Monoclinic Li7Mn4IrO12 from first principles

This crystal was built from Li7Mn4CoO12 (C2) by replacing Co by Ir.

Method
VASP relaxed the cell in r2SCAN, with PBE PAW potentials (Li_sv, O, Mn_pv, Ir), a 520 eV cutoff, Gaussian smearing of 0.02 eV. That geometry also served for the hybrid HSE06 (VASP). A copy was also relaxed with PBEsol (Quantum ESPRESSO).

Computing times, on virtual CPUs of a shared Intel Xeon server
Method | k-points | One run
r2SCAN (VASP) | 5×5×2 | not given
PBEsol (Quantum ESPRESSO) | 5×5×2 | 4.6 min on 16 CPUs
rSCAN (VASP) | 5×5×2 | not given
HSE06 (VASP) | 3×3×1 | not given
One run is the wall time to compute the 24-atom cell from scratch, at fixed geometry with those k-points, plus any analysis of its bands, orbitals and charges, which differs between methods.

Spin-orbit coupling is left out of the properties listed below, though the crystal holds Ir. The formation energy's elemental references include antiferromagnetic fcc Mn. The spins were started parallel, and another order may lie lower.

Structure
The crystal is monoclinic, C2 (No. 5), with a = 5.070 Å, b = 8.610 Å, c = 9.681 Å, β = 98.5°. Its sites are Li 4c (0.227, 0.171, 0.242), 4c (0.247, 0.838, 0.242), 4c (0.249, 0.493, 0.244), 2a (0, 0.335, 0); O 4c (0.350, 0.655, 0.110), 4c (0.383, 0.165, 0.613), 4c (0.392, 0.334, 0.110), 4c (0.103, 0.343, 0.372), 4c (0.349, 0.014, 0.109), 4c (0.104, 0.988, 0.375); Mn 2a (0, 0.001, 0), 2a (0, 0.667, 0), 2b (0, 0.498, 1/2), 2b (0, 0.832, 1/2); Ir 2b (0, 0.166, 1/2).

Stability
At 0 K, the machine-learned potential MACE-MPA-0 finds no imaginary vibration at the zone centre.

Properties
Method | Band gap (eV) | Formation energy (eV/atom) | Spin moment per atom (μB) | Volume per atom (Å³)
r2SCAN | 0.57 | −2.086 | 0.58 | 8.71
HSE06 | 1.75 | n/a | 0.58 | n/a
PBEsol | 0.04 | −1.835 | 0.58 | 8.62

In r2SCAN the valence edge is mainly O p and Mn d; the conduction edge is mainly Mn d. The machine-learned potential MACE-MPA-0 disagrees on the volume per atom, giving 9.41 Å³.